Relaxed structures: SrPd2GeP

In SrPd2GeP, one Pd atom in 10 was replaced by Li, Cd or Pt. All runs used one cell of 25 atoms, in which the atoms and the lattice relaxed.

SrPd2GeP (I4mm), relaxed in HSE06:
{"group": "I4mm", "cell": {"a": 4.342, "c": 9.887}, "sites": [["Ge", "2a", 0, 0, 0.3782], ["P", "2a", 0, 0, 0.6231], ["Pd", "4b", 0, 0.5, 0.2445], ["Sr", "2a", 0, 0, 0.0007]]}

Li substituting for Pd in SrPd2GeP (I4mm), 1 in 10, relaxed in r2SCAN:
25
Lattice="-6.4509 -2.1532 5.0447 -2.1526 6.4665 5.0447 -6.4509 -2.1532 -5.0447" pbc="T T T"
Sr -6.457 -2.145 -5.023
Pd -8.601 -2.153 -2.579
Pd -6.477 0.014 -2.56
Sr -8.606 -0.009 0.004
Sr -4.295 -0.007 0.022
P -10.791 -2.141 1.166
P -10.75 2.131 1.236
P -6.452 2.157 1.249
P -2.155 2.184 1.236
Li -8.601 -2.153 2.429
Pd -10.729 -0.018 2.499
Pd -6.482 -0.022 2.459
Pd -4.304 2.15 2.47
Pd -8.601 2.165 2.47
Pd -6.422 4.337 2.459
Ge -12.903 0.004 3.821
Ge -4.322 -0.001 3.795
Ge -8.582 4.316 3.795
Ge -8.595 0.038 3.868
Ge -4.31 4.277 3.868
Sr -10.749 2.171 5.049
Sr -6.452 2.157 5.06
P -8.565 4.303 6.211
Pd -8.626 2.179 7.544
Pd -6.428 4.3 7.529

Li substituting for Pd in SrPd2GeP (I4mm), 1 in 10, relaxed in PBEsol:
25
Lattice="-6.3947 -2.1314 5.0052 -2.1338 6.401 5.0052 -6.3947 -2.1314 -5.0052" pbc="T T T"
Sr -6.402 -2.123 -4.988
Pd -8.527 -2.131 -2.568
Pd -6.421 0.014 -2.548
Sr -8.533 -0.011 0.002
Sr -4.257 -0.007 0.017
P -10.703 -2.119 1.179
P -10.656 2.111 1.243
P -2.136 2.159 1.243
P -6.396 2.135 1.255
Li -8.527 -2.131 2.409
Pd -6.425 -0.024 2.427
Pd -8.525 2.139 2.442
Pd -4.267 2.131 2.442
Pd -6.367 4.295 2.427
Pd -10.637 -0.018 2.469
Ge -12.791 0.004 3.799
Ge -8.52 0.031 3.838
Ge -4.284 0 3.771
Ge -4.272 4.24 3.838
Ge -8.508 4.271 3.771
Sr -6.396 2.135 5.015
Sr -10.654 2.15 5.007
P -8.484 4.258 6.184
Pd -8.55 2.157 7.474
Pd -6.371 4.257 7.463

Li substituting for Pd in SrPd2GeP (I4mm), 1 in 10, relaxed in HSE06:
25
Lattice="-6.4613 -2.1579 5.0059 -2.1571 6.4839 5.0059 -6.4613 -2.1579 -5.0059" pbc="T T T"
Sr -6.469 -2.146 -4.981
Pd -8.615 -2.157 -2.566
Pd -6.491 0.02 -2.539
Sr -8.622 -0.011 0.004
Sr -4.301 -0.01 0.025
P -10.81 -2.142 1.154
P -10.77 2.133 1.234
P -6.463 2.164 1.248
P -2.157 2.195 1.234
Li -8.615 -2.157 2.399
Pd -6.497 -0.022 2.434
Pd -4.308 2.143 2.441
Pd -8.619 2.185 2.441
Pd -6.43 4.35 2.434
Pd -10.747 -0.012 2.482
Ge -12.925 0.006 3.799
Ge -4.335 -0.004 3.763
Ge -8.608 0.053 3.846
Ge -8.591 4.332 3.763
Ge -4.318 4.275 3.846
Sr -10.766 2.182 5.01
Sr -6.463 2.164 5.025
P -8.578 4.312 6.16
Pd -8.641 2.182 7.488
Pd -6.436 4.308 7.472

Cd substituting for Pd in SrPd2GeP (I4mm), 1 in 10, relaxed in r2SCAN:
25
Lattice="-6.4745 -2.1716 5.081 -2.1562 6.5089 5.081 -6.4745 -2.1716 -5.081" pbc="T T T"
Sr -6.468 -2.17 -5.035
Pd -8.632 -2.172 -2.593
Pd -6.461 0.028 -2.585
Ge -6.461 -2.158 -1.293
Sr -8.622 -0.008 -0.019
Sr -4.322 -0.003 0.046
P -10.869 -2.16 1.127
P -6.473 2.168 1.244
P -10.794 2.161 1.263
P -2.152 2.175 1.263
Pd -10.79 0.033 2.514
Pd -6.485 0.01 2.486
Pd -8.631 2.184 2.465
Pd -4.316 2.152 2.465
Pd -6.461 4.327 2.486
Cd -8.632 -2.172 2.557
Ge -4.329 -0.015 3.788
Ge -12.948 -0.003 3.851
Ge -8.63 0.121 3.931
Ge -4.317 4.215 3.931
Sr -10.799 2.173 5.062
Sr -6.473 2.168 5.093
P -8.552 4.324 6.208
Pd -8.631 2.132 7.595
Pd -6.486 4.308 7.577

Cd substituting for Pd in SrPd2GeP (I4mm), 1 in 10, relaxed in PBEsol:
25
Lattice="-6.4198 -2.1492 5.0367 -2.1381 6.4421 5.0367 -6.4198 -2.1492 -5.0367" pbc="T T T"
Sr -6.416 -2.146 -4.998
Pd -8.56 -2.15 -2.581
Pd -6.423 0.025 -2.566
Ge -6.406 -2.138 -1.275
Sr -8.55 -0.011 -0.021
Sr -4.283 -0.004 0.039
P -10.791 -2.138 1.144
P -6.419 2.146 1.249
P -10.701 2.138 1.271
P -2.136 2.154 1.271
Pd -6.433 -0.002 2.447
Pd -4.282 2.131 2.434
Pd -8.556 2.161 2.434
Pd -6.405 4.294 2.447
Cd -8.56 -2.15 2.529
Pd -10.698 0.014 2.477
Ge -12.839 -0.003 3.823
Ge -4.294 -0.012 3.761
Ge -8.558 0.122 3.898
Ge -4.28 4.169 3.898
Sr -6.419 2.146 5.044
Sr -10.707 2.153 5.016
P -8.467 4.281 6.181
Pd -8.559 2.129 7.514
Pd -6.414 4.266 7.507

Cd substituting for Pd in SrPd2GeP (I4mm), 1 in 10, relaxed in HSE06:
25
Lattice="-6.485 -2.1791 5.0437 -2.157 6.5235 5.0437 -6.485 -2.1791 -5.0437" pbc="T T T"
Sr -6.48 -2.175 -4.992
Pd -8.646 -2.18 -2.579
Pd -6.474 0.028 -2.567
Ge -6.468 -2.166 -1.287
Sr -8.636 -0.009 -0.022
Sr -4.327 -0.007 0.052
P -10.887 -2.166 1.117
P -6.482 2.171 1.238
P -10.811 2.158 1.262
P -2.153 2.184 1.262
Pd -8.643 2.189 2.443
Pd -4.321 2.152 2.443
Cd -8.646 -2.18 2.527
Pd -10.807 0.025 2.494
Pd -6.497 0.004 2.462
Pd -6.467 4.338 2.462
Ge -12.967 -0.008 3.829
Ge -4.339 -0.016 3.757
Ge -8.641 0.125 3.91
Ge -4.323 4.217 3.91
Sr -10.814 2.172 5.022
Sr -6.482 2.171 5.06
P -8.562 4.329 6.161
Pd -8.643 2.138 7.537
Pd -6.49 4.314 7.521

Pt substituting for Pd in SrPd2GeP (I4mm), 1 in 10, relaxed in r2SCAN:
25
Lattice="-6.4911 -2.165 4.9987 -2.1647 6.498 4.9987 -6.4911 -2.165 -4.9987" pbc="T T T"
Pd -8.655 -2.165 -2.544
Pd -6.456 0.002 -2.55
Ge -6.51 -2.163 -1.21
Sr -8.654 0.014 0.004
Sr -4.327 0.004 0.007
Sr -8.656 4.33 0.007
P -2.154 2.149 1.216
P -10.83 2.185 1.216
P -6.492 2.167 1.213
P -10.784 -2.164 1.251
P -6.526 -2.165 1.251
Pt -8.655 -2.165 2.448
Pd -10.836 0.033 2.438
Pd -8.66 2.165 2.447
Pd -4.323 2.169 2.447
Pd -6.46 0.023 2.453
Pd -6.523 4.31 2.453
Ge -12.983 0.002 3.784
Ge -8.653 -0.01 3.761
Ge -4.308 -0.001 3.789
Ge -4.331 4.344 3.761
Sr -10.82 2.154 5.002
Sr -6.492 2.167 5.002
Pd -8.639 2.135 7.437
Pd -6.527 4.331 7.448

Pt substituting for Pd in SrPd2GeP (I4mm), 1 in 10, relaxed in PBEsol:
25
Lattice="-6.4263 -2.1425 4.9683 -2.1445 6.4347 4.9683 -6.4263 -2.1425 -4.9683" pbc="T T T"
Pd -8.569 -2.142 -2.54
Pd -6.408 0.004 -2.544
Ge -6.44 -2.141 -1.201
Sr -8.568 0.013 0.001
Sr -4.285 0.004 0.004
Sr -8.571 4.29 0.004
P -10.69 -2.142 1.248
P -6.448 -2.141 1.248
P -6.428 2.147 1.224
P -2.136 2.134 1.229
P -10.719 2.16 1.229
Pt -8.569 -2.142 2.424
Pd -10.724 0.019 2.417
Pd -6.407 0.015 2.43
Pd -8.572 2.148 2.422
Pd -4.283 2.146 2.422
Pd -6.449 4.279 2.43
Ge -12.854 0.004 3.766
Ge -8.569 0.001 3.751
Ge -4.27 0 3.767
Ge -4.287 4.293 3.751
Sr -10.714 2.138 4.969
Sr -6.428 2.147 4.97
Pd -8.558 2.132 7.385
Pd -6.447 4.29 7.393

Pt substituting for Pd in SrPd2GeP (I4mm), 1 in 10, relaxed in HSE06:
25
Lattice="-6.5139 -2.1723 4.9417 -2.1728 6.5215 4.9417 -6.5139 -2.1723 -4.9417" pbc="T T T"
Pd -8.685 -2.172 -2.519
Pd -6.472 0.004 -2.53
Ge -6.535 -2.171 -1.198
Sr -8.684 0.017 0
Sr -4.345 0.006 0.011
Sr -8.685 4.344 0.011
P -10.815 -2.173 1.243
P -6.556 -2.171 1.243
P -10.869 2.193 1.214
P -6.515 2.175 1.205
P -2.161 2.157 1.214
Pt -8.685 -2.172 2.418
Pd -10.874 0.026 2.402
Pd -6.487 0.021 2.422
Pd -8.69 2.165 2.418
Pd -4.34 2.185 2.418
Pd -6.542 4.329 2.422
Ge -13.029 0.003 3.74
Ge -8.685 -0.018 3.724
Ge -4.322 -0.001 3.744
Ge -4.344 4.368 3.724
Sr -10.859 2.161 4.941
Sr -6.515 2.175 4.943
Pd -8.669 2.152 7.344
Pd -6.557 4.346 7.354
